Relaxed structures: SrSO4

Films of SrSO4 with (001) faces were cut to different thicknesses. Each has the bulk's composition, and bare surfaces. The in-plane lattice was held at the bulk's, and all atoms relaxed.

The (001) surface of SrSO4 (Pnma), 3.4 Å film, relaxed in HSE06:
12
Lattice="8.3767 0 0 0 5.4125 0 0 0 15.8785" pbc="T T F"
O 3.49 1.353 6.611
O 5.958 1.353 6.611
S 4.724 1.353 7.394
O 0.536 0.111 7.634
O 0.536 2.595 7.634
Sr 2.63 4.059 7.939
Sr 6.818 4.059 7.939
O 4.724 0.111 8.244
O 4.724 2.595 8.244
S 0.536 1.353 8.485
O 1.769 1.353 9.267
O 7.679 1.353 9.267

The (001) surface of SrSO4 (Pnma), 3.4 Å film, relaxed in PBEsol:
12
Lattice="8.3275 0 0 0 5.3395 0 0 0 15.8785" pbc="T T F"
O 3.449 1.335 6.647
O 5.943 1.335 6.647
S 4.696 1.335 7.437
O 0.532 0.083 7.582
O 0.532 2.587 7.582
Sr 2.614 4.005 7.939
Sr 6.778 4.005 7.939
O 4.696 0.083 8.297
O 4.696 2.587 8.297
S 0.532 1.335 8.441
O 1.78 1.335 9.231
O 7.613 1.335 9.231

The (001) surface of SrSO4 (Pnma), 3.4 Å film, relaxed in r2SCAN:
12
Lattice="8.3606 0 0 0 5.3533 0 0 0 15.8785" pbc="T T F"
O 3.476 1.338 6.664
O 5.954 1.338 6.664
S 4.715 1.338 7.454
O 0.535 0.095 7.571
O 0.535 2.581 7.571
Sr 2.625 4.015 7.939
Sr 6.805 4.015 7.939
O 4.715 0.095 8.308
O 4.715 2.581 8.308
S 0.535 1.338 8.425
O 1.773 1.338 9.214
O 7.656 1.338 9.214

The (001) surface of SrSO4 (Pnma), 6.9 Å film, relaxed in HSE06:
24
Lattice="8.3767 0 0 0 5.4125 0 0 0 19.3076" pbc="T T F"
O 3.552 1.353 6.619
O 6.006 1.353 6.559
S 4.781 1.353 7.364
O 0.626 0.123 7.48
O 0.626 2.584 7.48
Sr 6.891 4.059 7.608
O 4.837 0.147 8.277
S 0.564 1.353 8.286
O 4.837 2.559 8.277
Sr 2.669 4.059 8.668
O 7.687 1.353 9.064
O 1.732 1.353 9.208
O 6.644 4.059 10.099
O 0.69 4.059 10.244
Sr 5.708 1.353 10.64
O 3.54 2.853 11.031
S 7.813 4.059 11.021
O 3.54 5.266 11.031
Sr 1.486 1.353 11.7
O 7.751 2.829 11.827
O 7.751 5.29 11.827
S 3.595 4.059 11.944
O 2.371 4.059 12.749
O 4.825 4.059 12.688

The (001) surface of SrSO4 (Pnma), 6.9 Å film, relaxed in PBEsol:
24
Lattice="8.3275 0 0 0 5.3395 0 0 0 19.3076" pbc="T T F"
O 3.53 1.335 6.623
O 6.012 1.335 6.584
S 4.765 1.335 7.382
O 0.647 0.093 7.466
O 0.647 2.577 7.466
Sr 6.86 4.005 7.64
O 4.817 0.12 8.31
S 0.584 1.335 8.277
O 4.817 2.55 8.31
Sr 2.661 4.005 8.689
O 7.648 1.335 9.071
O 1.771 1.335 9.202
O 6.557 4.005 10.106
O 0.679 4.005 10.237
Sr 5.667 1.335 10.619
O 3.51 2.789 10.998
S 7.744 4.005 11.03
O 3.51 5.22 10.998
Sr 1.468 1.335 11.668
O 7.681 2.763 11.842
O 7.681 5.246 11.842
S 3.562 4.005 11.925
O 2.315 4.005 12.723
O 4.797 4.005 12.684

The (001) surface of SrSO4 (Pnma), 6.9 Å film, relaxed in r2SCAN:
24
Lattice="8.3606 0 0 0 5.3533 0 0 0 19.3076" pbc="T T F"
O 3.541 1.338 6.648
O 6.008 1.338 6.579
S 4.778 1.338 7.39
O 0.644 0.105 7.464
O 0.644 2.572 7.464
Sr 6.884 4.015 7.619
O 4.838 0.129 8.307
S 0.583 1.338 8.275
O 4.838 2.548 8.307
Sr 2.665 4.015 8.659
O 7.687 1.338 9.062
O 1.762 1.338 9.196
O 6.599 4.015 10.112
O 0.674 4.015 10.245
Sr 5.696 1.338 10.649
O 3.523 2.806 11
S 7.777 4.015 11.033
O 3.523 5.224 11
Sr 1.476 1.338 11.689
O 7.716 2.781 11.843
O 7.716 5.249 11.843
S 3.582 4.015 11.917
O 2.352 4.015 12.729
O 4.82 4.015 12.66

The (001) surface of SrSO4 (Pnma), 10.3 Å film, relaxed in HSE06:
36
Lattice="8.3767 0 0 0 5.4125 0 0 0 22.7366" pbc="T T F"
O 5.95 1.353 6.497
O 3.496 1.353 6.611
S 4.743 1.353 7.332
O 0.593 0.125 7.534
O 0.593 2.582 7.534
Sr 6.844 4.059 7.527
O 4.811 0.141 8.231
O 4.811 2.565 8.231
S 0.511 1.353 8.354
Sr 2.616 4.059 8.555
O 7.596 1.353 9.063
O 1.638 1.353 9.31
O 6.71 4.059 10.018
O 0.75 4.059 10.268
Sr 5.716 1.353 10.708
O 3.547 2.859 10.914
O 3.547 5.259 10.914
S 7.847 4.059 10.961
O 7.736 2.859 11.823
S 3.659 4.059 11.776
O 7.736 5.259 11.823
Sr 1.528 1.353 12.029
O 4.938 4.059 12.468
O 2.522 4.059 12.718
O 5.826 1.353 13.427
O 3.408 1.353 13.674
Sr 6.804 4.059 14.182
S 4.699 1.353 14.383
O 0.623 0.141 14.506
O 0.623 2.565 14.506
O 4.781 0.125 15.203
O 4.781 2.582 15.203
Sr 2.656 4.059 15.21
S 0.555 1.353 15.405
O 7.684 1.353 16.126
O 1.762 1.353 16.239

The (001) surface of SrSO4 (Pnma), 10.3 Å film, relaxed in PBEsol:
36
Lattice="8.3275 0 0 0 5.3395 0 0 0 22.7366" pbc="T T F"
O 5.941 1.335 6.531
O 3.458 1.335 6.647
S 4.72 1.335 7.371
O 0.61 0.096 7.529
O 0.61 2.574 7.529
Sr 6.81 4.005 7.563
O 4.791 0.114 8.283
O 4.791 2.556 8.283
S 0.523 1.335 8.357
Sr 2.605 4.005 8.58
O 7.542 1.335 9.066
O 1.659 1.335 9.324
O 6.616 4.005 10.033
O 0.735 4.005 10.249
Sr 5.679 1.335 10.701
O 3.512 2.794 10.9
O 3.512 5.215 10.9
S 7.782 4.005 10.965
O 7.676 2.794 11.837
S 3.618 4.005 11.771
O 7.676 5.215 11.837
Sr 1.516 1.335 12.035
O 4.899 4.005 12.488
O 2.452 4.005 12.703
O 5.823 1.335 13.412
O 3.378 1.335 13.671
Sr 6.769 4.005 14.157
S 4.687 1.335 14.38
O 0.627 0.114 14.454
O 0.627 2.556 14.454
O 4.773 0.096 15.208
O 4.773 2.574 15.208
Sr 2.646 4.005 15.174
S 0.556 1.335 15.366
O 7.622 1.335 16.09
O 1.778 1.335 16.206

The (001) surface of SrSO4 (Pnma), 10.3 Å film, relaxed in r2SCAN:
36
Lattice="8.3606 0 0 0 5.3533 0 0 0 22.7366" pbc="T T F"
O 5.94 1.338 6.522
O 3.473 1.338 6.667
S 4.736 1.338 7.375
O 0.611 0.107 7.517
O 0.611 2.569 7.517
Sr 6.84 4.015 7.538
O 4.816 0.124 8.278
S 0.527 1.338 8.343
O 4.816 2.553 8.278
Sr 2.617 4.015 8.562
O 7.589 1.338 9.053
O 1.659 1.338 9.303
O 6.655 4.015 10.034
O 0.727 4.015 10.252
Sr 5.703 1.338 10.711
O 3.526 2.811 10.906
O 3.526 5.219 10.906
S 7.811 4.015 10.964
O 7.707 2.811 11.83
S 3.631 4.015 11.773
O 7.707 5.219 11.83
Sr 1.523 1.338 12.026
O 4.907 4.015 12.485
O 2.475 4.015 12.703
O 5.84 1.338 13.433
O 3.408 1.338 13.683
Sr 6.797 4.015 14.174
S 4.707 1.338 14.394
O 0.635 0.124 14.459
O 0.635 2.553 14.459
O 4.791 0.107 15.219
O 4.791 2.569 15.219
Sr 2.66 4.015 15.198
S 0.556 1.338 15.362
O 7.653 1.338 16.069
O 1.76 1.338 16.215
